Computed properties of NbWTe4 (P2/m)

This crystal was modelled from NbS2 (R-3m) by replacing 50% of the Nb by W in an ordered pattern, then replacing S by Te.

rVV10: plane-wave DFT (our DFT code), gave the structure
HSE06: hybrid DFT (our DFT code), at the rVV10 geometry
r2SCAN+rVV10: meta-GGA DFT (our DFT code), relaxed for itself
BEEF-vdW: plane-wave DFT (VASP), relaxed for itself

Computing times, on virtual CPUs of a shared AMD EPYC server
Method | k-points | One run
rVV10 (our DFT code) | 7×11×6 | 91 s on 1 CPU
BEEF-vdW (VASP) | 7×11×6 | not given
r2SCAN+rVV10 (our DFT code) | 7×11×6 | 80 s on 1 CPU
HSE06 (our DFT code) | 6×9×5 | 76 s on 6 CPUs
One run is the wall time to compute the 6-atom cell from scratch, at fixed geometry with those k-points, plus any analysis of its bands, orbitals and charges, which differs between methods.

A machine-learned potential finds that this structure, once disturbed, distorts and gains at least 81 meV per atom. HSE06 tends to make a metal's bands too wide and its moments too large, so a GGA is often nearer to measurement. BEEF-vdW is a GGA with nonlocal correlation for dispersion forces, fitted with surface chemistry in mind. The density of states is a broadened average over interpolated bands, and can be 20% or more from the value at the Fermi level itself. The geometry comes from the rVV10 functional, which tends to make lattice constants too large, by up to about 3%.

The crystal is monoclinic (P2/m). Its primitive cell in POSCAR format:
NbWTe4
1.0
-5.4716 -3.159 0.0031
1.824 -3.1593 0
1.8214 1.0516 7.1339
Te W Nb
4 1 1
Direct
0.2426 0 0.7373
0.7516 0.5 0.742
0.7574 0 0.2627
0.2484 0.5 0.258
0 0 0
0.5 0.5 0

Property | rVV10 | HSE06 | r2SCAN+rVV10 | BEEF-vdW
Formation energy (eV/atom) | −0.079 | n/a | −0.206 | −0.123
Volume per atom (Å³) | 27.41 | n/a | 26.55 | 27.72
Bulk modulus (GPa) | 37 | n/a | 36 | n/a
Density of states at E_F (states/eV per atom) | 0.60 | 0.39 | 0.50 | 0.54
Shear modulus (GPa) | 24 | n/a | 28 | n/a
Highest phonon at Γ (cm⁻¹) | 247 | n/a | 268 | n/a

It has no band gap in rVV10, and the states at the Fermi level are mainly W d, Nb d and Te p. It has none in HSE06 either.

At 0 K, rVV10 finds it unstable, with imaginary vibration at the zone centre (down to 58i cm⁻¹).